Relaxed structures: SnSi4C

One point defect at a time was put into SnSi4C: C vacancy (next to 4 Si); Sn vacancy (next to 4 Si). The perfect cell has 36 atoms. Its lattice was held, and the atoms relaxed.

SnSi4C (Cm), relaxed in r2SCAN:
{"group": "Cm", "cell": {"a": 10.275, "b": 3.697, "c": 12.431, "beta": 90.57}, "sites": [["C", "2a", 0.0953, 0.5, 0.6806], ["C", "2a", 0.2533, 0.5, 0.916], ["Si", "2a", 0.0326, 0, 0.4211], ["Si", "2a", 0.0347, 0, 0.0609], ["Si", "2a", 0.0857, 0.5, 0.8324], ["Si", "2a", 0.2404, 0.5, 0.5909], ["Si", "2a", 0.2417, 0, 0.9963], ["Si", "2a", 0.2458, 0, 0.4725], ["Si", "2a", 0.425, 0, 0.3585], ["Si", "2a", 0.4452, 0.5, 0.8901], ["Sn", "2a", 0.4137, 0, 0.1511], ["Sn", "2a", 0.4865, 0.5, 0.6296]]}

SnSi4C (Cm), relaxed in PBEsol:
{"group": "Cm", "cell": {"a": 10.25, "b": 3.675, "c": 12.411, "beta": 90.75}, "sites": [["C", "2a", 0.0951, 0.5, 0.6817], ["C", "2a", 0.2542, 0.5, 0.9154], ["Si", "2a", 0.031, 0, 0.4231], ["Si", "2a", 0.0368, 0, 0.0599], ["Si", "2a", 0.0871, 0.5, 0.8335], ["Si", "2a", 0.2393, 0.5, 0.5912], ["Si", "2a", 0.2439, 0, 0.9928], ["Si", "2a", 0.2458, 0, 0.4725], ["Si", "2a", 0.4238, 0, 0.3579], ["Si", "2a", 0.4446, 0.5, 0.8896], ["Sn", "2a", 0.4131, 0, 0.1506], ["Sn", "2a", 0.4854, 0.5, 0.6318]]}

A neutral C vacancy (next to 4 Si) in SnSi4C (Cm), 36-atom cell, relaxed in r2SCAN:
35
Lattice="5.1375 -5.5459 0.0254 -5.1375 -5.5459 -0.0254 -0.0619 0 -12.4311" pbc="T T T"
Si -0.469 -7.471 -11.736
Si -0.469 -3.621 -11.736
Si 4.71 -5.546 -11.563
Sn 0.993 -9.231 -10.564
Sn 0.718 -5.546 -10.574
Sn 0.993 -1.861 -10.564
Si 0.742 -9.229 -7.961
Si 0.706 -5.546 -7.971
Si 0.742 -1.863 -7.961
Si 4.768 -5.546 -7.193
Si -0.365 -7.393 -7.144
Si -0.365 -3.698 -7.144
Si 2.576 -5.546 -6.557
Si -2.559 -7.393 -6.542
Si -2.559 -3.699 -6.542
Si 2.636 -7.385 -5.061
Si -2.5 -5.546 -5.063
Si 2.636 -3.707 -5.061
Sn -5.015 -5.546 -4.633
Sn 0.116 -7.385 -4.522
Sn 0.116 -3.706 -4.522
C -1.012 -9.259 -3.954
C -1.012 -1.832 -3.954
C -1.031 -5.546 -3.904
Si -0.938 -9.328 -2.08
Si -0.938 -1.764 -2.08
Si -0.894 -5.546 -2.001
Si 0.599 -7.355 -1.372
Si 0.599 -3.737 -1.372
Si -4.569 -5.546 -1.29
C 2.528 -7.242 -1.057
C 2.528 -3.85 -1.057
Si -2.49 -7.569 -0.328
Si -2.49 -3.523 -0.328
Si 2.654 -5.546 -0.009

A neutral C vacancy (next to 4 Si) in SnSi4C (Cm), 36-atom cell, relaxed in PBEsol:
35
Lattice="5.1249 -5.5131 0.0334 -5.1249 -5.5131 -0.0334 -0.0813 0 -12.4107" pbc="T T T"
Si -0.499 -7.484 -11.709
Si -0.499 -3.542 -11.709
Si 4.658 -5.513 -11.563
Sn 1.035 -9.213 -10.558
Sn 0.657 -5.513 -10.578
Sn 1.035 -1.813 -10.558
Si 0.738 -9.169 -7.955
Si 0.697 -5.513 -7.976
Si 0.738 -1.857 -7.955
Si 4.753 -5.513 -7.168
Si -0.358 -7.344 -7.098
Si -0.358 -3.682 -7.098
Si -2.567 -7.346 -6.529
Si 2.552 -5.513 -6.548
Si -2.567 -3.68 -6.529
Si 2.627 -7.339 -5.045
Si -2.498 -5.513 -5.044
Si 2.627 -3.687 -5.045
Sn -5.008 -5.513 -4.627
Sn 0.111 -7.332 -4.469
Sn 0.111 -3.695 -4.469
C -1.012 -9.205 -3.943
C -1.012 -1.821 -3.943
C -1.058 -5.513 -3.848
Si -0.937 -9.277 -2.068
Si -0.937 -1.749 -2.068
Si -0.967 -5.513 -1.933
Si 0.589 -7.317 -1.372
Si 0.589 -3.709 -1.372
Si -4.52 -5.513 -1.307
C 2.508 -7.198 -1.072
C 2.508 -3.828 -1.072
Si -2.479 -7.487 -0.417
Si -2.479 -3.54 -0.417
Si 2.612 -5.513 -0.032

A neutral Sn vacancy (next to 4 Si) in SnSi4C (Cm), 36-atom cell, relaxed in r2SCAN:
35
Lattice="5.1375 -5.5459 0.0254 -5.1375 -5.5459 -0.0254 -0.0619 0 -12.4311" pbc="T T T"
Si -0.339 -6.788 -11.612
Si -0.339 -4.303 -11.612
Si 4.573 -5.546 -11.476
Sn 0.7 -8.986 -10.582
Sn 0.7 -2.105 -10.582
Si 0.852 -5.546 -8.239
Si 0.748 -9.218 -7.974
Si 0.748 -1.874 -7.974
Si -0.276 -7.298 -7.22
Si 4.782 -5.546 -7.18
Si -0.276 -3.794 -7.22
Si -2.488 -7.402 -6.622
Si 2.557 -5.546 -6.59
Si -2.488 -3.69 -6.622
Si 2.688 -7.394 -5.084
Si -2.486 -5.546 -5.144
Si 2.688 -3.698 -5.084
Sn 0.147 -7.389 -4.609
Sn -5.001 -5.546 -4.634
Sn 0.147 -3.703 -4.609
C -1.017 -5.546 -3.998
C -0.977 -9.235 -3.948
C -0.977 -1.857 -3.948
Si -0.924 -9.214 -2.06
Si -0.968 -5.546 -2.132
Si -0.924 -1.878 -2.06
Si 0.559 -7.353 -1.316
Si -4.694 -5.546 -1.291
Si 0.559 -3.738 -1.316
C 2.538 -7.459 -1.033
C -2.714 -5.546 -1.046
C 2.538 -3.633 -1.033
Si -2.455 -7.35 -0.014
Si 2.504 -5.546 -0.033
Si -2.455 -3.742 -0.014

A neutral Sn vacancy (next to 4 Si) in SnSi4C (Cm), 36-atom cell, relaxed in PBEsol:
35
Lattice="5.1249 -5.5131 0.0334 -5.1249 -5.5131 -0.0334 -0.0813 0 -12.4107" pbc="T T T"
Si -0.356 -6.743 -11.584
Si -0.356 -4.283 -11.584
Si 4.51 -5.513 -11.452
Sn 0.675 -8.941 -10.568
Sn 0.675 -2.085 -10.568
Si 0.865 -5.513 -8.355
Si 0.738 -9.159 -7.96
Si 0.738 -1.868 -7.96
Si -0.247 -7.213 -7.194
Si -0.247 -3.813 -7.194
Si 4.751 -5.513 -7.14
Si -2.477 -7.351 -6.63
Si 2.501 -5.513 -6.611
Si -2.477 -3.675 -6.63
Si 2.683 -7.349 -5.082
Si -2.48 -5.513 -5.129
Si 2.683 -3.677 -5.082
Sn 0.149 -7.342 -4.578
Sn -4.993 -5.513 -4.618
Sn 0.149 -3.685 -4.578
C -1.023 -5.513 -3.968
C -0.984 -9.18 -3.938
C -0.984 -1.846 -3.938
Si -0.99 -5.513 -2.096
Si -0.936 -9.154 -2.048
Si -0.936 -1.872 -2.048
Si 0.563 -7.316 -1.31
Si -4.682 -5.513 -1.292
Si 0.563 -3.71 -1.31
C 2.525 -7.425 -1.02
C -2.714 -5.513 -1.039
C 2.525 -3.601 -1.02
Si -2.452 -7.31 -0.034
Si 2.447 -5.513 -0.032
Si -2.452 -3.716 -0.034
